Relaxed structures: Pb6SSe3Te2

One point defect at a time was put into Pb6SSe3Te2: S-on-Pb antisite (site 2 of 6); Se-on-Pb antisite (site 2 of 6); Se-on-Pb antisite (site 6 of 6). The perfect cell has 24 atoms. Its lattice was held, and the atoms relaxed.

A neutral S-on-Pb antisite (site 2 of 6) in Pb6SSe3Te2 (Pm), 24-atom cell, relaxed in PBEsol (Quantum ESPRESSO):
24
Lattice="0 -8.7308 0 7.5689 -4.3654 -0.0048 -0.0068 4.3654 10.6932" pbc="T T T"
Te 5.153 -8.731 1.89
Te 1.184 -6.446 1.943
Te 5.025 -4.365 1.886
Te 1.184 -2.285 1.943
S 2.476 -8.731 2.196
Pb 6.243 -6.48 3.904
Pb 2.624 -4.365 3.914
Pb 6.243 -2.251 3.904
Se 7.551 -8.731 5.526
Se 7.56 -4.365 5.523
S 3.812 -6.467 5.581
S 3.812 -2.264 5.581
Pb 4.934 0 6.989
Pb 1.37 -6.55 7.061
Pb 5.024 -4.365 7.095
Pb 1.37 -2.181 7.061
Se 6.292 -6.612 8.905
Se 2.482 -4.365 8.925
Se 6.292 -2.119 8.905
Se 2.537 0 8.921
Pb 7.526 -4.365 10.356
Pb 7.557 -8.731 10.526
Pb 3.809 -6.536 10.551
Pb 3.809 -2.195 10.551

A neutral Se-on-Pb antisite (site 2 of 6) in Pb6SSe3Te2 (Pm), 24-atom cell, relaxed in PBEsol (Quantum ESPRESSO):
24
Lattice="0 -8.7308 0 7.5689 -4.3654 -0.0048 -0.0068 4.3654 10.6932" pbc="T T T"
Te 5.243 -8.731 1.886
Te 1.13 -6.358 1.927
Te 5.031 -4.365 1.892
Te 1.13 -2.373 1.927
Se 2.483 -8.731 2.257
Pb 6.244 -6.476 3.92
Pb 2.625 -4.365 3.918
Pb 6.244 -2.255 3.92
Se 7.56 -8.731 5.527
Se 0.002 0 5.535
S 3.8 -6.467 5.58
S 3.8 -2.263 5.58
Pb 4.935 0 6.983
Pb 1.375 -6.545 7.064
Pb 5.016 -4.365 7.092
Pb 1.375 -2.186 7.064
Se 6.273 -6.635 8.892
Se 2.488 -4.365 8.928
Se 6.273 -2.096 8.892
Se 2.564 0 8.919
Pb 7.525 -4.365 10.282
Pb 7.56 -8.731 10.534
Pb 3.813 -6.534 10.563
Pb 3.813 -2.196 10.563

A neutral Se-on-Pb antisite (site 6 of 6) in Pb6SSe3Te2 (Pm), 24-atom cell, relaxed in PBEsol (Quantum ESPRESSO):
24
Lattice="0 -8.7308 0 7.5689 -4.3654 -0.0048 -0.0068 4.3654 10.6932" pbc="T T T"
Te 5.034 -8.676 1.765
Te 1.112 -6.548 1.827
Te 5.034 -4.42 1.765
Te 1.347 -2.183 1.761
Pb 6.4 -6.548 3.835
Pb 2.585 -4.436 3.826
Pb 6.31 -2.183 3.838
Pb 2.585 0.071 3.826
S 4.037 -6.548 5.226
S 3.72 -2.183 5.372
Se 0.06 -4.468 5.514
Se 0.06 0.103 5.514
Pb 5.019 -8.7 7.057
Pb 5.019 -4.396 7.057
Pb 1.29 -2.183 7.063
Se 1.386 -6.548 7.287
Se 2.367 -4.671 8.591
Se 2.367 0.306 8.591
Se 6.312 -6.548 8.754
Se 6.008 -2.183 8.905
Pb 7.537 -4.285 10.52
Pb 7.537 -0.081 10.52
Pb 3.835 -6.548 10.585
Pb 3.77 -2.183 10.644
